Relaxed structures: Ni3GeSi

Films of Ni3GeSi with (11-20) faces were cut to different thicknesses. Each has the bulk's composition, and bare surfaces. Indices refer to the conventional cell of the ordered crystal (P-6m2). The in-plane lattice was held at the bulk's, and all atoms relaxed.

Ni3GeSi (P-6m2), relaxed in PBEsol:
{"group": "P-6m2", "cell": {"a": 3.787, "c": 4.881}, "sites": [["Ge", "1e", "2/3", "1/3", 0], ["Ni", "1f", "2/3", "1/3", 0.5], ["Ni", "2h", "1/3", "2/3", 0.2481], ["Si", "1b", 0, 0, 0.5]]}

Ni3GeSi (P-6m2), relaxed in r2SCAN+rVV10:
{"group": "P-6m2", "cell": {"a": 3.783, "c": 4.882}, "sites": [["Ge", "1e", "2/3", "1/3", 0], ["Ni", "1f", "2/3", "1/3", 0.5], ["Ni", "2h", "1/3", "2/3", 0.248], ["Si", "1b", 0, 0, 0.5]]}

The (11-20) surface of Ni3GeSi (P-6m2), 5.7 Å film, relaxed in r2SCAN:
15
Lattice="4.898 0 0 0 6.5676 0 0 0 16.7866" pbc="T T F"
Si 2.449 0.987 6.417
Ni 2.449 3.226 6.397
Ge 0 3.422 6.632
Ni 1.238 5.445 6.69
Ni 3.66 5.445 6.69
Ge 0 0.08 8.393
Ni 2.449 0.079 8.393
Ni 1.221 2.217 8.393
Ni 3.677 2.217 8.393
Si 2.449 4.327 8.393
Ni 1.238 5.445 10.097
Ni 3.66 5.445 10.097
Ge 0 3.422 10.155
Si 2.449 0.987 10.369
Ni 2.449 3.226 10.39

The (11-20) surface of Ni3GeSi (P-6m2), 5.7 Å film, relaxed in PBEsol:
15
Lattice="4.8809 0 0 0 6.5585 0 0 0 16.7866" pbc="T T F"
Si 2.44 0.99 6.419
Ni 2.44 3.231 6.4
Ge 0 3.414 6.645
Ni 1.232 5.44 6.684
Ni 3.649 5.44 6.684
Ge 0 0.074 8.393
Ni 2.44 0.074 8.393
Ni 1.219 2.205 8.393
Ni 3.662 2.205 8.393
Si 2.44 4.321 8.393
Ge 0 3.414 10.142
Ni 1.232 5.44 10.103
Ni 3.649 5.44 10.103
Si 2.44 0.99 10.367
Ni 2.44 3.231 10.386

The (11-20) surface of Ni3GeSi (P-6m2), 5.7 Å film, relaxed in r2SCAN+rVV10:
15
Lattice="4.8818 0 0 0 6.5519 0 0 0 16.7866" pbc="T T F"
Si 2.441 0.983 6.414
Ni 2.441 3.22 6.396
Ge 0 3.409 6.633
Ni 1.233 5.433 6.69
Ni 3.649 5.433 6.69
Ge 0 0.081 8.393
Ni 2.441 0.08 8.393
Ni 1.218 2.214 8.393
Ni 3.664 2.214 8.393
Si 2.441 4.317 8.393
Ni 1.233 5.433 10.097
Ni 3.649 5.433 10.097
Ge 0 3.409 10.154
Si 2.441 0.983 10.373
Ni 2.441 3.22 10.39

The (11-20) surface of Ni3GeSi (P-6m2), 7.6 Å film, relaxed in r2SCAN:
20
Lattice="4.898 0 0 0 6.5676 0 0 0 18.68" pbc="T T F"
Ni 2.449 3.207 6.333
Si 2.449 0.971 6.503
Ge 0 3.446 6.557
Ni 1.236 5.48 6.677
Ni 3.662 5.48 6.677
Ni 1.208 2.196 8.311
Ni 3.69 2.196 8.311
Si 2.449 4.349 8.27
Ge 0 0.02 8.431
Ni 2.449 0.019 8.52
Ge 0 3.304 10.249
Ni 2.449 3.303 10.16
Si 2.449 1.065 10.41
Ni 1.208 5.48 10.368
Ni 3.69 5.48 10.368
Ni 1.236 2.196 12.003
Ni 3.662 2.196 12.003
Ge 0 0.162 12.123
Si 2.449 4.255 12.177
Ni 2.449 6.491 12.347

The (11-20) surface of Ni3GeSi (P-6m2), 7.6 Å film, relaxed in PBEsol:
20
Lattice="4.8809 0 0 0 6.5585 0 0 0 18.68" pbc="T T F"
Ni 2.44 3.212 6.342
Si 2.44 0.974 6.501
Ge 0 3.436 6.577
Ni 1.23 5.475 6.674
Ni 3.651 5.475 6.674
Ni 1.206 2.188 8.32
Ni 3.675 2.188 8.32
Si 2.44 4.346 8.278
Ge 0 0.016 8.438
Ni 2.44 0.019 8.515
Ge 0 3.295 10.242
Ni 2.44 3.298 10.165
Si 2.44 1.067 10.402
Ni 1.206 5.467 10.36
Ni 3.675 5.467 10.36
Ni 1.23 2.195 12.006
Ni 3.651 2.195 12.006
Ge 0 0.156 12.103
Si 2.44 4.253 12.179
Ni 2.44 6.491 12.337

The (11-20) surface of Ni3GeSi (P-6m2), 7.6 Å film, relaxed in r2SCAN+rVV10:
20
Lattice="4.8818 0 0 0 6.5519 0 0 0 18.68" pbc="T T F"
Ni 2.441 3.202 6.34
Si 2.441 0.969 6.496
Ge 0 3.431 6.566
Ni 1.231 5.466 6.678
Ni 3.651 5.466 6.678
Ni 1.205 2.192 8.322
Ni 3.676 2.192 8.322
Si 2.441 4.34 8.277
Ge 0 0.02 8.433
Ni 2.441 0.022 8.514
Ge 0 3.296 10.247
Ni 2.441 3.298 10.166
Si 2.441 1.065 10.403
Ni 1.205 5.468 10.358
Ni 3.676 5.468 10.358
Ni 1.231 2.19 12.002
Ni 3.651 2.19 12.002
Ge 0 0.155 12.114
Si 2.441 4.245 12.184
Ni 2.441 6.477 12.34

The (11-20) surface of Ni3GeSi (P-6m2), 9.5 Å film, relaxed in r2SCAN:
25
Lattice="4.898 0 0 0 6.5676 0 0 0 20.5733" pbc="T T F"
Ni 2.449 3.185 6.358
Si 2.449 0.956 6.465
Ge 0 3.407 6.585
Ni 1.236 5.446 6.67
Ni 3.662 5.446 6.67
Si 2.449 4.329 8.302
Ge 0 0.048 8.388
Ni 1.22 2.209 8.397
Ni 3.678 2.209 8.397
Ni 2.449 0.015 8.464
Si 2.449 1.187 10.287
Ge 0 3.296 10.287
Ni 2.449 3.366 10.287
Ni 1.197 5.494 10.287
Ni 3.701 5.494 10.287
Ni 2.449 0.015 12.109
Ge 0 0.048 12.185
Ni 1.22 2.209 12.177
Ni 3.678 2.209 12.177
Si 2.449 4.329 12.271
Ni 1.236 5.446 13.903
Ni 3.662 5.446 13.903
Ge 0 3.407 13.989
Si 2.449 0.956 14.109
Ni 2.449 3.185 14.216

The (11-20) surface of Ni3GeSi (P-6m2), 9.5 Å film, relaxed in PBEsol:
25
Lattice="4.8809 0 0 0 6.5585 0 0 0 20.5733" pbc="T T F"
Ni 2.44 3.192 6.366
Si 2.44 0.96 6.464
Ge 0 3.4 6.603
Ni 1.229 5.442 6.667
Ni 3.652 5.442 6.667
Si 2.44 4.327 8.31
Ge 0 0.042 8.397
Ni 1.216 2.202 8.399
Ni 3.665 2.202 8.399
Ni 2.44 0.015 8.461
Si 2.44 1.176 10.287
Ge 0 3.292 10.287
Ni 2.44 3.355 10.287
Ni 1.196 5.483 10.287
Ni 3.685 5.483 10.287
Ni 2.44 0.015 12.112
Ge 0 0.042 12.177
Ni 1.216 2.202 12.174
Ni 3.665 2.202 12.174
Si 2.44 4.327 12.263
Ni 1.229 5.442 13.906
Ni 3.652 5.442 13.906
Ge 0 3.4 13.97
Si 2.44 0.96 14.109
Ni 2.44 3.192 14.207

The (11-20) surface of Ni3GeSi (P-6m2), 9.5 Å film, relaxed in r2SCAN+rVV10:
25
Lattice="4.8818 0 0 0 6.5519 0 0 0 20.5733" pbc="T T F"
Ni 2.441 3.18 6.363
Si 2.441 0.953 6.461
Ge 0 3.394 6.592
Ni 1.23 5.434 6.673
Ni 3.652 5.434 6.673
Si 2.441 4.321 8.308
Ge 0 0.047 8.395
Ni 1.216 2.205 8.401
Ni 3.666 2.205 8.401
Ni 2.441 0.016 8.463
Si 2.441 1.18 10.287
Ge 0 3.288 10.287
Ni 2.441 3.356 10.287
Ni 1.195 5.482 10.287
Ni 3.687 5.482 10.287
Ni 2.441 0.016 12.11
Ge 0 0.047 12.179
Ni 1.216 2.205 12.172
Ni 3.666 2.205 12.172
Si 2.441 4.321 12.266
Ni 1.23 5.434 13.9
Ni 3.652 5.434 13.9
Ge 0 3.394 13.981
Si 2.441 0.953 14.112
Ni 2.441 3.18 14.21

The (11-20) surface of Ni3GeSi (P-6m2), 11.4 Å film, relaxed in r2SCAN:
30
Lattice="4.898 0 0 0 6.5676 0 0 0 22.4666" pbc="T T F"
Ni 2.449 3.175 6.331
Si 2.449 0.945 6.475
Ge 0 3.399 6.574
Ni 1.234 5.437 6.664
Ni 3.664 5.437 6.664
Si 2.449 4.312 8.269
Ge 0 0.031 8.395
Ni 1.219 2.192 8.375
Ni 3.679 2.192 8.375
Ni 2.449 6.561 8.474
Ni 2.449 3.353 10.242
Si 2.449 1.154 10.301
Ge 0 3.324 10.252
Ni 1.207 5.515 10.35
Ni 3.691 5.515 10.35
Ni 1.207 2.231 12.117
Ni 3.691 2.231 12.117
Ge 0 0.04 12.215
Ni 2.449 0.069 12.224
Si 2.449 4.438 12.165
Ni 2.449 3.277 13.993
Ge 0 3.315 14.072
Ni 1.219 5.476 14.092
Ni 3.679 5.476 14.092
Si 2.449 1.028 14.198
Ni 1.234 2.153 15.803
Ni 3.664 2.153 15.803
Ge 0 0.116 15.893
Si 2.449 4.229 15.991
Ni 2.449 6.458 16.136

The (11-20) surface of Ni3GeSi (P-6m2), 11.4 Å film, relaxed in PBEsol:
30
Lattice="4.8809 0 0 0 6.5585 0 0 0 22.4666" pbc="T T F"
Ni 2.44 3.187 6.342
Si 2.44 0.954 6.477
Ge 0 3.395 6.592
Ni 1.228 5.436 6.664
Ni 3.653 5.436 6.664
Si 2.44 4.314 8.283
Ge 0 0.026 8.407
Ni 1.215 2.186 8.378
Ni 3.666 2.186 8.378
Ni 2.44 6.556 8.473
Ni 2.44 3.338 10.246
Si 2.44 1.143 10.305
Ge 0 3.313 10.255
Ni 1.205 5.499 10.343
Ni 3.676 5.499 10.343
Ni 1.205 2.22 12.123
Ni 3.676 2.22 12.123
Ge 0 0.034 12.212
Ni 2.44 0.058 12.221
Si 2.44 4.423 12.161
Ni 2.44 3.276 13.994
Ge 0 3.305 14.06
Ni 1.215 5.465 14.089
Ni 3.666 5.465 14.089
Si 2.44 1.034 14.183
Ni 1.228 2.157 15.803
Ni 3.653 2.157 15.803
Ge 0 0.116 15.874
Si 2.44 4.233 15.99
Ni 2.44 6.466 16.124

The (11-20) surface of Ni3GeSi (P-6m2), 11.4 Å film, relaxed in r2SCAN+rVV10:
30
Lattice="4.8818 0 0 0 6.5519 0 0 0 22.4666" pbc="T T F"
Ni 2.441 3.171 6.341
Si 2.441 0.944 6.474
Ge 0 3.387 6.585
Ni 1.229 5.425 6.67
Ni 3.653 5.425 6.67
Si 2.441 4.305 8.28
Ge 0 0.031 8.404
Ni 1.215 2.188 8.383
Ni 3.667 2.188 8.383
Ni 2.441 6.548 8.474
Ni 2.441 3.342 10.247
Si 2.441 1.149 10.302
Ge 0 3.314 10.256
Ni 1.204 5.5 10.346
Ni 3.678 5.5 10.346
Ni 1.204 2.224 12.12
Ni 3.678 2.224 12.12
Ge 0 0.038 12.21
Ni 2.441 0.066 12.219
Si 2.441 4.424 12.164
Ni 2.441 3.272 13.993
Ge 0 3.307 14.062
Ni 1.215 5.464 14.084
Ni 3.667 5.464 14.084
Si 2.441 1.029 14.186
Ni 1.229 2.149 15.797
Ni 3.653 2.149 15.797
Ge 0 0.111 15.882
Si 2.441 4.22 15.992
Ni 2.441 6.447 16.126
